Relaxed structures: TiNiSi

Biaxial strain was applied to TiNiSi in the (001) plane. Positive strain is tensile. The atoms and the rest of the lattice relaxed, so that the only stress is the imposed one.

TiNiSi (Pnma), -2% biaxial strain in the (001) plane, relaxed in PBEsol:
{"group": "Pnma", "cell": {"a": 5.969, "b": 3.554, "c": 7.051}, "sites": [["Ni", "4c", 0.1421, 0.25, 0.5613], ["Si", "4c", 0.2347, 0.75, 0.3768], ["Ti", "4c", 0.0269, 0.25, 0.1792]]}

TiNiSi (Pnma), -1% biaxial strain in the (001) plane, relaxed in PBEsol:
{"group": "Pnma", "cell": {"a": 6.03, "b": 3.59, "c": 7.0}, "sites": [["Ni", "4c", 0.1415, 0.25, 0.5606], ["Si", "4c", 0.2343, 0.75, 0.3773], ["Ti", "4c", 0.0248, 0.25, 0.1801]]}

TiNiSi (Pnma), +1% biaxial strain in the (001) plane, relaxed in PBEsol:
{"group": "Pnma", "cell": {"a": 6.152, "b": 3.663, "c": 6.904}, "sites": [["Ni", "4c", 0.1401, 0.25, 0.5591], ["Si", "4c", 0.2336, 0.75, 0.3784], ["Ti", "4c", 0.0208, 0.25, 0.182]]}

TiNiSi (Pnma), +2% biaxial strain in the (001) plane, relaxed in PBEsol:
{"group": "Pnma", "cell": {"a": 6.213, "b": 3.699, "c": 6.859}, "sites": [["Ni", "4c", 0.1395, 0.25, 0.5587], ["Si", "4c", 0.2331, 0.75, 0.3792], ["Ti", "4c", 0.0187, 0.25, 0.183]]}

TiNiSi (Pnma), +2% biaxial strain in the (001) plane, other dimensions held, relaxed in PBEsol:
{"group": "Pnma", "cell": {"a": 6.213, "b": 3.699, "c": 6.951}, "sites": [["Ni", "4c", 0.1397, 0.25, 0.5591], ["Si", "4c", 0.2334, 0.75, 0.3789], ["Ti", "4c", 0.0202, 0.25, 0.1825]]}
